Computed properties of ZnIn2SnN4 (I-4)

ZnIn2SnN4 was derived from ZnGa2SnN4 (I-4; itself made from InAlN2 by substitution) by replacing Ga by In.

Method
We optimised the atoms and lattice with plane-wave r2SCAN in VASP, keeping the symmetry. We then ran the hybrid HSE06 (VASP) on the result.

Computing times, on virtual CPUs of a shared Intel Xeon server
Method | k-points | One run
r2SCAN (VASP) | 8×8×8 | 5 min on 6 CPUs
MS2 (VASP) | 8×8×8 | 16 min on 2 CPUs
HLE17 (VASP) | 8×8×8 | 16 min on 2 CPUs
revPBE0 (VASP) | 4×4×4 | 16 min on 12 CPUs
HSE06 (VASP) | 5×5×5 | 28 min on 16 CPUs
One run is the wall time to compute the 8-atom cell from scratch, at fixed geometry with those k-points, plus any analysis of its bands, orbitals and charges, which differs between methods. Semilocal runs correct the energies, forces and stresses of revPBE0 (VASP) for a coarse k-mesh, and a single run's time leaves them out.

A mobility here is the drift mobility that phonons alone allow, with no impurities, defects or alloy disorder; a Hall mobility can be 0.6 to 2 times that. It is from the Boltzmann equation at the r2SCAN geometry, with bands fitted to a separate HSE06 run and spin–orbit coupling added. The phonons and couplings are PBEsol's, as the program for them takes no meta-GGA. The phonons are adjusted to match the speeds of sound and zone-centre vibrations of r2SCAN (VASP), and PBEsol's permittivity is lowered by a rule tuned to measured ones. In tests with r2SCAN the mobility was 0.7 to 1.2 times the highest measured one for the purest crystals (Si, Ge, GaAs and InP). Across 33 crystals this ratio was typically 1.3, as it was with PBEsol, and between 0.8 and 5 in four cases out of five. A change of under about 10% can be numerical.

Structure
data_ZnIn2SnN4
_symmetry_space_group_name_H-M 'I-4'
_symmetry_Int_Tables_number 82
_cell_length_a 4.891
_cell_length_b 4.891
_cell_length_c 9.737
_cell_angle_alpha 90
_cell_angle_beta 90
_cell_angle_gamma 90
loop_
_atom_site_label
_atom_site_fract_x
_atom_site_fract_y
_atom_site_fract_z
N1 0.2332 0.2511 0.1259
Zn1 0 0.5 0.25
In1 0.5 0 0.25
In2 0 0 0.5
Sn1 0 0 0

Stability
At 0 K, r2SCAN finds no imaginary vibration at the zone centre.

Properties
Band gap (eV): r2SCAN gives 0.10, HSE06 gives 0.80
Formation energy (eV/atom): r2SCAN gives −0.110
Volume per atom (Å³): r2SCAN gives 14.56
Electron mobility at 300 K (mean over directions), in cm²/(V s): r2SCAN gives 3813

The r2SCAN gap is so narrow that the bands may be crossed or inverted. revPBE0 typically makes a semiconductor's gap 0.6 eV too wide. The hybrid revPBE0 in the program VASP disagrees on the band gap, giving 1.41 eV.